Relaxed structures: LaYNb2O8

Shear strain was applied to LaYNb2O8 between [001] and [010]. The strain is the decrease of the right angle between them, in hundredths of a radian. Indices refer to the conventional cell of the ordered crystal (C2). Only the atoms relaxed in the strained cells.

LaYNb2O8 (C2), +1.12% shear strain between [001] and [010], relaxed in PBE (VASP):
12
Lattice="-2.4892 -5.7016 -2.712 -2.4255 5.6741 -2.712 5.2174 0.0292 -0.0002" pbc="T T T"
O 1.182 0.36 -4.053
O -1.363 -0.435 -4.04
O 1.52 -2.327 -3.607
O -1.083 2.381 -3.499
La 0.127 -4.229 -2.707
Nb -2.474 -1.271 -2.727
Nb 0.165 1.248 -2.7
Y -2.435 4.225 -2.717
O 1.411 2.398 -1.925
O -1.246 -2.33 -1.818
O 1.66 -0.403 -1.394
O -0.865 0.364 -1.358

LaYNb2O8 (C2), +2.25% shear strain between [001] and [010], relaxed in PBE (VASP):
12
Lattice="-2.5213 -5.7155 -2.712 -2.3933 5.6602 -2.712 5.2174 0.0587 -0.0002" pbc="T T T"
O -1.367 -0.451 -4.045
O 1.188 0.36 -4.047
O 1.504 -2.325 -3.608
O -1.07 2.373 -3.5
La 0.102 -4.228 -2.702
Nb -2.491 -1.286 -2.741
Nb 0.18 1.25 -2.688
Y -2.412 4.211 -2.721
O 1.424 2.408 -1.925
O -1.261 -2.331 -1.818
O 1.659 -0.386 -1.399
O -0.858 0.367 -1.351

LaYNb2O8 (C2), +3.38% shear strain between [001] and [010], relaxed in PBE (VASP):
12
Lattice="-2.5535 -5.7294 -2.712 -2.3612 5.6463 -2.712 5.2174 0.0882 -0.0002" pbc="T T T"
O -1.372 -0.468 -4.051
O 1.193 0.361 -4.041
O 1.489 -2.322 -3.609
O -1.057 2.366 -3.501
Nb -2.507 -1.301 -2.755
La 0.078 -4.227 -2.698
Nb 0.194 1.252 -2.676
Y -2.389 4.197 -2.726
O 1.437 2.418 -1.923
O -1.275 -2.333 -1.817
O 1.658 -0.37 -1.404
O -0.85 0.37 -1.344
